Relaxed structures: VCoPt2

In VCoPt2, one Co atom in 8 was replaced by Fe, Ni or Ir. All runs used one cell of 32 atoms, in which the atoms and the lattice relaxed.

VCoPt2 (P4/mmm), spin-polarized, relaxed in PBEsol (VASP):
{"group": "P4/mmm", "cell": {"a": 3.758, "c": 3.722}, "sites": [["Co", "1c", 0.5, 0.5, 0], ["Pt", "2e", 0, 0.5, 0.5], ["V", "1a", 0, 0, 0]]}

VCoPt2 (P4/mmm), spin-polarized, relaxed in LDA (our DFT code) (doubtful):
{"group": "P4/mmm", "cell": {"a": 3.74, "c": 3.694}, "sites": [["Co", "1c", 0.5, 0.5, 0], ["Pt", "2e", 0, 0.5, 0.5], ["V", "1a", 0, 0, 0]]}

VCoPt2 (P4/mmm), spin-polarized, relaxed in r2SCAN (our DFT code) (doubtful):
{"group": "P4/mmm", "cell": {"a": 3.817, "c": 3.755}, "sites": [["Co", "1c", 0.5, 0.5, 0], ["Pt", "2e", 0, 0.5, 0.5], ["V", "1a", 0, 0, 0]]}

Fe substituting for Co in VCoPt2 (P4/mmm), 1 in 8, spin-polarized, relaxed in PBEsol (our DFT code) (doubtful):
{"group": "I4/mmm", "cell": {"a": 7.544, "c": 14.947}, "sites": [["Co", "2b", 0, 0, 0.5], ["Co", "4c", 0, 0.5, 0], ["Co", "4d", 0, 0.5, 0.25], ["Co", "4e", 0, 0, 0.2504], ["Fe", "2a", 0, 0, 0], ["Pt", "16n", 0, 0.2502, 0.3748], ["Pt", "16n", 0, 0.2502, 0.1251], ["V", "8f", 0.25, 0.25, 0.25], ["V", "8h", 0.25, 0.25, 0.5]]}

Fe substituting for Co in VCoPt2 (P4/mmm), 1 in 8, spin-polarized, relaxed in LDA (our DFT code) (doubtful):
{"group": "I4/mmm", "cell": {"a": 7.477, "c": 14.806}, "sites": [["Co", "2a", 0, 0, 0], ["Co", "4c", 0, 0.5, 0], ["Co", "4d", 0, 0.5, 0.25], ["Co", "4e", 0, 0, 0.2495], ["Fe", "2b", 0, 0, 0.5], ["Pt", "16n", 0, 0.2501, 0.3749], ["Pt", "16n", 0, 0.2502, 0.1251], ["V", "8f", 0.25, 0.25, 0.25], ["V", "8h", 0.2494, 0.2494, 0.5]]}
